Relaxed structures: SrRhZnIn

One point defect at a time was put into SrRhZnIn: In-on-Zn antisite; In-on-Rh antisite; Rh-on-In antisite. The perfect cell has 32 atoms. Its lattice was held, and the atoms relaxed.

A neutral In-on-Zn antisite in SrRhZnIn (R3m), 32-atom cell, relaxed in r2SCAN:
{"group": "R3m", "cell": {"a": 8.819, "c": 34.687}, "sites": [["In", "3a", 0, 0, 0.2812], ["In", "3a", 0, 0, 0.4], ["In", "3a", 0, 0, 0.9011], ["In", "9b", 0.1686, 0.3371, 0.2358], ["In", "9b", 0.1691, 0.3382, 0.7366], ["Rh", "3a", 0, 0, 0.1024], ["Rh", "3a", 0, 0, 0.6019], ["Rh", "9b", 0.0006, 0.5003, 0.0993], ["Rh", "9b", 0.0077, 0.5038, 0.598], ["Sr", "3a", 0, 0, 0.4987], ["Sr", "3a", 0, 0, 0.9992], ["Sr", "9b", 0.1683, 0.3365, 0.8337], ["Sr", "9b", 0.1756, 0.3513, 0.3356], ["Zn", "3a", 0, 0, 0.7706], ["Zn", "9b", 0.0009, 0.5005, 0.271], ["Zn", "9b", 0.1675, 0.335, 0.1041]]}

A neutral In-on-Zn antisite in SrRhZnIn (R3m), 32-atom cell, relaxed in PBEsol:
{"group": "R3m", "cell": {"a": 8.778, "c": 33.997}, "sites": [["In", "3a", 0, 0, 0.1011], ["In", "3a", 0, 0, 0.2166], ["In", "3a", 0, 0, 0.5993], ["In", "9b", 0.0026, 0.5013, 0.5978], ["In", "9b", 0.0057, 0.5028, 0.0971], ["Rh", "3a", 0, 0, 0.3973], ["Rh", "3a", 0, 0, 0.8985], ["Rh", "9b", 0.1671, 0.3341, 0.7343], ["Rh", "9b", 0.17, 0.3401, 0.2357], ["Sr", "3a", 0, 0, 0.0014], ["Sr", "3a", 0, 0, 0.5008], ["Sr", "9b", 0.0032, 0.5016, 0.9996], ["Sr", "9b", 0.0209, 0.5104, 0.4975], ["Zn", "3a", 0, 0, 0.7293], ["Zn", "9b", 0.002, 0.501, 0.7289], ["Zn", "9b", 0.1671, 0.3341, 0.562]]}

A neutral In-on-Rh antisite in SrRhZnIn (R3m), 32-atom cell, relaxed in r2SCAN:
{"group": "R3m", "cell": {"a": 8.819, "c": 34.687}, "sites": [["In", "3a", 0, 0, 0.4036], ["In", "3a", 0, 0, 0.6091], ["In", "3a", 0, 0, 0.9018], ["In", "9b", 0.0016, 0.5008, 0.4022], ["In", "9b", 0.011, 0.5055, 0.9011], ["Rh", "3a", 0, 0, 0.0988], ["Rh", "9b", 0.1668, 0.3335, 0.4334], ["Rh", "9b", 0.167, 0.3341, 0.9338], ["Sr", "3a", 0, 0, 0], ["Sr", "3a", 0, 0, 0.5003], ["Sr", "9b", 0.001, 0.5005, 0.4998], ["Sr", "9b", 0.0146, 0.5073, 0.0019], ["Zn", "3a", 0, 0, 0.2716], ["Zn", "3a", 0, 0, 0.7711], ["Zn", "9b", 0.0007, 0.5004, 0.771], ["Zn", "9b", 0.1721, 0.3442, 0.6037]]}

A neutral In-on-Rh antisite in SrRhZnIn (R3m), 32-atom cell, relaxed in PBEsol:
{"group": "R3m", "cell": {"a": 8.778, "c": 33.997}, "sites": [["In", "3a", 0, 0, 0.0986], ["In", "3a", 0, 0, 0.39], ["In", "3a", 0, 0, 0.5965], ["In", "9b", 0.1682, 0.3364, 0.9317], ["In", "9b", 0.171, 0.342, 0.4324], ["Rh", "3a", 0, 0, 0.902], ["Rh", "9b", 0.0001, 0.5, 0.8999], ["Rh", "9b", 0.0008, 0.5004, 0.4001], ["Sr", "3a", 0, 0, 0.4999], ["Sr", "3a", 0, 0, 0.9997], ["Sr", "9b", 0.1671, 0.3342, 0.8334], ["Sr", "9b", 0.1754, 0.3509, 0.3315], ["Zn", "3a", 0, 0, 0.2281], ["Zn", "3a", 0, 0, 0.7289], ["Zn", "9b", 0.0107, 0.5054, 0.7286], ["Zn", "9b", 0.1673, 0.3345, 0.562]]}

A neutral Rh-on-In antisite in SrRhZnIn (R3m), 32-atom cell, relaxed in r2SCAN:
{"group": "R3m", "cell": {"a": 8.819, "c": 34.687}, "sites": [["In", "3a", 0, 0, 0.4039], ["In", "9b", 0.004, 0.502, 0.9021], ["In", "9b", 0.1683, 0.3365, 0.7373], ["Rh", "3a", 0, 0, 0.0995], ["Rh", "3a", 0, 0, 0.6006], ["Rh", "3a", 0, 0, 0.9113], ["Rh", "9b", 0.0003, 0.5001, 0.1005], ["Rh", "9b", 0.1671, 0.3343, 0.9319], ["Sr", "3a", 0, 0, 0.5021], ["Sr", "3a", 0, 0, 0.9977], ["Sr", "9b", 0.0204, 0.5102, 0.5041], ["Sr", "9b", 0.1676, 0.3352, 0.332], ["Zn", "3a", 0, 0, 0.2708], ["Zn", "3a", 0, 0, 0.7687], ["Zn", "9b", 0.001, 0.5005, 0.7744], ["Zn", "9b", 0.1701, 0.3402, 0.5988]]}

A neutral Rh-on-In antisite in SrRhZnIn (R3m), 32-atom cell, relaxed in PBEsol:
{"group": "R3m", "cell": {"a": 8.778, "c": 33.997}, "sites": [["In", "3a", 0, 0, 0.5964], ["In", "9b", 0.0044, 0.5022, 0.5962], ["In", "9b", 0.1694, 0.3388, 0.4319], ["Rh", "3a", 0, 0, 0.0893], ["Rh", "3a", 0, 0, 0.4], ["Rh", "3a", 0, 0, 0.9005], ["Rh", "9b", 0.0013, 0.5006, 0.401], ["Rh", "9b", 0.1669, 0.3338, 0.2334], ["Sr", "3a", 0, 0, 0.0022], ["Sr", "3a", 0, 0, 0.4975], ["Sr", "9b", 0.0031, 0.5015, 0.0013], ["Sr", "9b", 0.1791, 0.3581, 0.829], ["Zn", "3a", 0, 0, 0.2322], ["Zn", "3a", 0, 0, 0.7282], ["Zn", "9b", 0.0065, 0.5033, 0.7351], ["Zn", "9b", 0.1672, 0.3343, 0.5577]]}
